Computed properties of Ga2InN2Sb (Cm)

This crystal was derived from Ga2AlN2P (Cm; itself made from GaN by substitution) by replacing P by Sb, then replacing Al by In.

Method
Our DFT code relaxed the cell in PBEsol, with our DFT code's soft PAW datasets, plane waves to 420 eV, Gaussian smearing of 0.1 eV. A copy was also relaxed with the hybrid HSE06 (our DFT code), the machine-learned potential PET-OMat-S and the hybrid HSE12s (our DFT code).

Computing times, on virtual CPUs of a shared AMD EPYC server
Method | k-points | One run
PBEsol (our DFT code) | 11×11×8 | 2.5 min on 1 CPU
r2SCAN (our DFT code) | 11×11×8 | 2.1 min on 1 CPU
HSE06 (our DFT code) | 9×9×7 | 3.6 min on 8 CPUs
HSE12s (our DFT code) | 9×9×7 | 4 min on 8 CPUs
PET-OMat-S | n/a | under 1 s on 1 CPU
One run is the wall time to compute the 6-atom cell from scratch, at fixed geometry with those k-points, plus any analysis of its bands, orbitals and charges, which differs between methods.

PBEsol: This metal's shear constants change too much with the k-mesh or smearing to give. HSE06 tends to make a metal's bands too wide and its moments too large, so a GGA is often nearer to measurement. HSE12s tends to make a metal's bands too wide and its moments too large, so a GGA is often nearer to measurement. HSE12s is a refit of the screened hybrid HSE06, with more exact exchange of half the range. The density of states is a broadened average over interpolated bands, and can be 20% or more from the value at the Fermi level itself.

Structure
The crystal is monoclinic (Cm). Its primitive cell in extended XYZ format, in Å:
6
Lattice="5.9075 -1.6927 -0.0542 5.9075 1.6927 -0.0542 -2.1951 0 5.1162" pbc="T T T"
N 0.998 0 2.191
N 4.371 0 3.611
In -1.675 0 5.081
Sb 9.542 0 0.256
Ga 2.961 0 2.297
Ga 6.206 0 2.921

Properties
Property | PBEsol | HSE06 | PET-OMat-S | HSE12s
Formation energy (eV/atom) | −0.002 | 0.048 | 0.013 | n/a
Volume per atom (Å³) | 16.99 | 17.20 | 17.77 | 17.03
Bulk modulus (GPa) | 100 | n/a | 89 | n/a
Density of states at E_F (states/eV per atom) | 0.25 | 0.13 | n/a | 0.14
Highest phonon at Γ (cm⁻¹) | 573 | n/a | 524 | n/a

It has no band gap in PBEsol. It has none in HSE06 or HSE12s either. Local-orbital LDA in the program SIESTA disagrees on the formation energy, giving −0.224 eV/atom.

Stability
At 0 K, PBEsol finds no imaginary vibration at the zone centre.